Crystal record: AlCrRh4Ga2 (P4/mmm)

AlCrRh4Ga2 was derived from MgCrRh4Ga2 (P4/mmm) by replacing Mg by Al.

The geometry is from r2SCAN (our DFT code, 500 eV cutoff) under symmetry constraints. Values from the hybrid HSE06 (our DFT code) and PBEsol (our DFT code) follow a separate relaxation.

Computing times, on virtual CPUs of a shared AMD EPYC server
Method | k-points | One run
r2SCAN (our DFT code) | 6×6×6 | 2 min on 2 CPUs
PBEsol (our DFT code) | 6×6×6 | 96 s on 1 CPU
MS-PBEl (VASP) | 6×6×6 | not given
r2SCAN+rVV10 (our DFT code) | 6×6×6 | 54 s on 2 CPUs
HSE06 (our DFT code) | 6×6×6 | 2.3 min on 16 CPUs
HISS (our DFT code) | 6×6×6 | 2.4 min on 16 CPUs
PBEsol+DMFT (w2dynamics) | 10×10×8 | not given
One run is the wall time to compute the 16-atom cell from scratch, at fixed geometry with those k-points, plus any analysis of its bands, orbitals and charges, which differs between methods. DMFT's k-points and times are for primitive cells, which can have fewer atoms, and one run covers its bands and all the iterations of its loop.

r2SCAN tends to overstate a metal's moments. HSE06 tends to make a metal's bands too wide and its moments too large, so a GGA is often nearer to measurement. The density of states is a broadened average over interpolated bands, and can be 20% or more from the value at the Fermi level itself. Bulk AlCrRh4Ga2 was computed with one antiparallel order, which can lower its symmetry. At its relaxed geometry under PBEsol, the parallel order ends about 20 meV per magnetic atom higher, and no other order was tried.

The crystal is tetragonal (P4/mmm). Its 16-atom cell in extended XYZ format, in Å:
16
Lattice="-4.2375 -4.2375 0 -4.2375 4.2375 0 -4.2375 0 -6.0122" pbc="T T T"
Al 0 0 0
Al -4.238 0 0
Cr -6.356 -2.119 -3.006
Cr -6.356 2.119 -3.006
Ga -4.238 0 -3.006
Ga -2.119 -2.119 0
Ga -8.475 0 -3.006
Ga -2.119 2.119 0
Rh -8.475 -2.119 -4.54
Rh -4.238 2.119 -1.472
Rh -10.594 0 -4.54
Rh -2.119 0 -1.472
Rh -8.475 2.119 -4.54
Rh -4.238 -2.119 -1.472
Rh -6.356 0 -4.54
Rh -6.356 0 -1.472

Property | r2SCAN | HSE06 | PBEsol
Formation energy (eV/atom) | −0.728 | −0.901 | −0.636
Volume per atom (Å³) | 13.49 | 13.49 | 13.30
Bulk modulus (GPa) | 208 | n/a | 216
Density of states within 0.4 eV of E_F (states/eV per atom) | 0.45 | 0.34 | 0.55

It has no band gap in r2SCAN, and the states at the Fermi level are mainly Rh d and Cr d. It has none in HSE06 or HISS either. Dynamical mean-field theory (PBEsol+DMFT in w2dynamics; U = 4.5 eV and J = 0.7 eV on Cr d; U = 4.5 eV and J = 0.67 eV on Rh d) describes the paramagnet at 600 K. Such results depend on U and J. The paramagnet is a metal whose carriers scatter strongly off the large moments of Cr, so no mass enhancement is given. It has unscreened d moments of up to 3.6 μB.

At 0 K, PBEsol finds no imaginary vibration at the zone centre, though the machine-learned potential SevenNet-l3i5 finds it unstable against strain.